Sc6WSb2 (P-62m)

The starting structure is a calculated one from the Alexandria database (agm002381553).

How was it computed?
The geometry is from r2SCAN (our DFT code, 500 eV cutoff) under symmetry constraints. Values from PBEsol (our DFT code) and the machine-learned potential MACE-MPA-0 follow a separate relaxation.

Computing times, on virtual CPUs of a shared AMD EPYC server
Method | k-points | One run
r2SCAN (our DFT code) | 4×4×6 | 51 s on 1 CPU
r2SCAN (VASP) | 4×4×6 | not given
PBEsol (our DFT code) | 4×4×6 | 36 s on 1 CPU
mBEEF (VASP) | 4×4×6 | not given
r2SCAN+SOC (our DFT code) | 4×4×6 | 83 s on 2 CPUs
HSE06 (VASP) | 2×2×4 | not given
MACE-MPA-0 | n/a | under 1 s on 1 CPU
One run is the wall time to compute the 9-atom cell from scratch, at fixed geometry with those k-points, plus any analysis of its bands, orbitals and charges, which differs between methods. Semilocal runs correct the energies, forces and stresses of HSE06 (VASP) for a coarse k-mesh, and a single run's time leaves them out.

Where are the atoms?
The crystal is hexagonal (P-62m). Its primitive cell in JSON:
{"lattice_angstrom": [[3.8008, -6.5832, 0.0], [3.8008, 6.5832, 0.0], [0.0, 0.0, 4.1259]], "species": ["Sc", "Sc", "Sc", "Sc", "Sc", "Sc", "Sb", "Sb", "W"], "fractional": [[0.3951, 0.0, 0.0], [0.6049, 0.6049, 0.0], [0.0, 0.3951, 0.0], [0.7624, 0.0, 0.5], [0.2376, 0.2376, 0.5], [0.0, 0.7624, 0.5], [0.3333, 0.6667, 0.5], [0.6667, 0.3333, 0.5], [0.0, 0.0, 0.0]]}

What does the calculation predict?
Formation energy (eV/atom): r2SCAN gives −0.591, PBEsol gives −0.530, MACE-MPA-0 gives −0.450
Volume per atom (Å³): r2SCAN gives 22.94, PBEsol gives 22.16, MACE-MPA-0 gives 22.80
Bulk modulus (GPa): PBEsol gives 79, MACE-MPA-0 gives 60
Shear modulus (GPa): PBEsol gives 47, MACE-MPA-0 gives 32
Debye temperature from elasticity (K): PBEsol gives 334, MACE-MPA-0 gives 280
Highest TO phonon at Γ (cm⁻¹): PBEsol gives 283, MACE-MPA-0 gives 215

It has no band gap in r2SCAN. It has none in HSE06 either.

What is known of its stability?
At 0 K, PBEsol finds no imaginary vibration at the zone centre.